Relaxed structures: TiPtSiGe

A uniaxial stress strained TiPtSiGe along [100]. Positive strain is tensile. Indices refer to the conventional cell of the ordered crystal (Pmn21). The atoms and the rest of the lattice relaxed, so that the only stress is the imposed one.

TiPtSiGe (Pmn21), relaxed in r2SCAN (VASP):
{"group": "Pmn2_1", "cell": {"a": 3.598, "b": 5.564, "c": 6.364}, "sites": [["Ge", "2a", 0, 0.8992, 0.4298], ["Pt", "2a", 0, 0.275, 0.6826], ["Si", "2a", 0, 0.4195, 0.0722], ["Ti", "2a", 0, 0.7697, 0.8155]]}

TiPtSiGe (Pmn21), relaxed in SCAN (VASP):
{"group": "Pmn2_1", "cell": {"a": 3.612, "b": 5.509, "c": 6.258}, "sites": [["Ge", "2a", 0, 0.8966, 0.4256], ["Pt", "2a", 0, 0.2737, 0.6815], ["Si", "2a", 0, 0.4218, 0.0755], ["Ti", "2a", 0, 0.7717, 0.8173]]}

TiPtSiGe (Pmn21), +1% uniaxial strain along [100], relaxed in r2SCAN (VASP):
{"group": "Pmn2_1", "cell": {"a": 3.634, "b": 5.551, "c": 6.337}, "sites": [["Ge", "2a", 0, 0.8986, 0.428], ["Pt", "2a", 0, 0.2751, 0.6827], ["Si", "2a", 0, 0.4192, 0.0734], ["Ti", "2a", 0, 0.7702, 0.8159]]}

TiPtSiGe (Pmn21), +1% uniaxial strain along [100], relaxed in PBE (Quantum ESPRESSO):
{"group": "Pmn2_1", "cell": {"a": 3.657, "b": 5.581, "c": 6.348}, "sites": [["Ge", "2a", 0, 0.8983, 0.427], ["Pt", "2a", 0, 0.2765, 0.6801], ["Si", "2a", 0, 0.4184, 0.0748], ["Ti", "2a", 0, 0.7703, 0.8181]]}

TiPtSiGe (Pmn21), +1% uniaxial strain along [100], relaxed in SCAN (VASP):
{"group": "Pmn2_1", "cell": {"a": 3.65, "b": 5.492, "c": 6.242}, "sites": [["Ge", "2a", 0, 0.8963, 0.4242], ["Pt", "2a", 0, 0.2738, 0.6823], ["Si", "2a", 0, 0.4222, 0.0768], ["Ti", "2a", 0, 0.7721, 0.8167]]}

TiPtSiGe (Pmn21), +2% uniaxial strain along [100], relaxed in r2SCAN (VASP):
{"group": "Pmn2_1", "cell": {"a": 3.67, "b": 5.539, "c": 6.31}, "sites": [["Ge", "2a", 0, 0.898, 0.4264], ["Pt", "2a", 0, 0.2752, 0.6828], ["Si", "2a", 0, 0.4191, 0.0745], ["Ti", "2a", 0, 0.7708, 0.8164]]}

TiPtSiGe (Pmn21), +2% uniaxial strain along [100], relaxed in PBE (Quantum ESPRESSO):
{"group": "Pmn2_1", "cell": {"a": 3.693, "b": 5.568, "c": 6.318}, "sites": [["Ge", "2a", 0, 0.8975, 0.4251], ["Pt", "2a", 0, 0.2768, 0.6801], ["Si", "2a", 0, 0.4182, 0.0761], ["Ti", "2a", 0, 0.771, 0.8187]]}

TiPtSiGe (Pmn21), +2% uniaxial strain along [100], relaxed in SCAN (VASP):
{"group": "Pmn2_1", "cell": {"a": 3.686, "b": 5.482, "c": 6.2}, "sites": [["Ge", "2a", 0, 0.8955, 0.4218], ["Pt", "2a", 0, 0.2742, 0.6818], ["Si", "2a", 0, 0.4211, 0.078], ["Ti", "2a", 0, 0.773, 0.8184]]}

TiPtSiGe (Pmn21), +3% uniaxial strain along [100], relaxed in r2SCAN (VASP):
{"group": "Pmn2_1", "cell": {"a": 3.706, "b": 5.527, "c": 6.283}, "sites": [["Ge", "2a", 0, 0.8975, 0.4247], ["Pt", "2a", 0, 0.2753, 0.6829], ["Si", "2a", 0, 0.419, 0.0756], ["Ti", "2a", 0, 0.7714, 0.8168]]}

TiPtSiGe (Pmn21), +3% uniaxial strain along [100], relaxed in PBE (Quantum ESPRESSO):
{"group": "Pmn2_1", "cell": {"a": 3.729, "b": 5.556, "c": 6.287}, "sites": [["Ge", "2a", 0, 0.8969, 0.4232], ["Pt", "2a", 0, 0.277, 0.6801], ["Si", "2a", 0, 0.418, 0.0774], ["Ti", "2a", 0, 0.7718, 0.8193]]}

TiPtSiGe (Pmn21), +3% uniaxial strain along [100], relaxed in SCAN (VASP):
{"group": "Pmn2_1", "cell": {"a": 3.722, "b": 5.469, "c": 6.174}, "sites": [["Ge", "2a", 0, 0.8951, 0.4201], ["Pt", "2a", 0, 0.2745, 0.6821], ["Si", "2a", 0, 0.4208, 0.0789], ["Ti", "2a", 0, 0.7737, 0.8189]]}

TiPtSiGe (Pmn21), +3% uniaxial strain along [100], other dimensions held, relaxed in r2SCAN (VASP):
{"group": "Pmn2_1", "cell": {"a": 3.706, "b": 5.564, "c": 6.365}, "sites": [["Ge", "2a", 0, 0.8989, 0.4262], ["Pt", "2a", 0, 0.2749, 0.6847], ["Si", "2a", 0, 0.4212, 0.0746], ["Ti", "2a", 0, 0.7703, 0.8145]]}

TiPtSiGe (Pmn21), +3% uniaxial strain along [100], other dimensions held, relaxed in PBE (Quantum ESPRESSO):
{"group": "Pmn2_1", "cell": {"a": 3.729, "b": 5.595, "c": 6.376}, "sites": [["Ge", "2a", 0, 0.8981, 0.425], ["Pt", "2a", 0, 0.2764, 0.6816], ["Si", "2a", 0, 0.4205, 0.0763], ["Ti", "2a", 0, 0.7705, 0.8171]]}

TiPtSiGe (Pmn21), +3% uniaxial strain along [100], other dimensions held, relaxed in SCAN (VASP):
{"group": "Pmn2_1", "cell": {"a": 3.722, "b": 5.509, "c": 6.256}, "sites": [["Ge", "2a", 0, 0.8961, 0.4218], ["Pt", "2a", 0, 0.2737, 0.6839], ["Si", "2a", 0, 0.4243, 0.0784], ["Ti", "2a", 0, 0.7733, 0.8159]]}
